Trigonal SrCa6 from first principles

SrCa6 was derived from BaCa6 (R-3) by replacing Ba by Sr.

We optimised the atoms and lattice with plane-wave PBEsol, keeping the symmetry. For comparison we relaxed it with the hybrid HSE06, the machine-learned potential PET-OMat-S and r2SCAN.

Computing times, on virtual CPUs of a shared AMD EPYC server
Method | k-points | One run
PBEsol | 10×10×10 | 2 min on 1 CPU
r2SCAN | 10×10×10 | 76 s on 2 CPUs
HSE06 | 8×8×8 | 79 s on 16 CPUs
HSEsol | 8×8×8 | 64 s on 16 CPUs
PET-OMat-S | n/a | under 1 s on 1 CPU
One run is the wall time to compute the 7-atom cell from scratch, at fixed geometry with those k-points, plus any analysis of its bands, orbitals and charges, which differs between methods.

A machine-learned potential finds that this structure, once disturbed, distorts and gains at least 17 meV per atom. HSE06 tends to make a metal's bands too wide and its moments too large, so a GGA is often nearer to measurement. The density of states is a broadened average over interpolated bands, and can be 20% or more from the value at the Fermi level itself.

Trigonal, R-3 (No. 148, hexagonal axes), with a = 16.349 Å, c = 3.786 Å
Ca 18f (0.1412, 0.4249, 0.015)
Sr 3a (0, 0, 0)

Property | PBEsol | HSE06 | PET-OMat-S | r2SCAN
Formation energy (eV/atom) | 0.022 | 0.028 | 0.026 | 0.023
Volume per atom (Å³) | 41.73 | 46.11 | 43.68 | 45.02
Density of states at E_F (states/eV per atom) | 1.58 | 1.10 | n/a | 1.42

It has no band gap in PBEsol. It has none in HSE06 or HSEsol either.

At 0 K, PET-OMat-S finds almost no stiffness against one strain. In PBEsol it is unstable against its elements.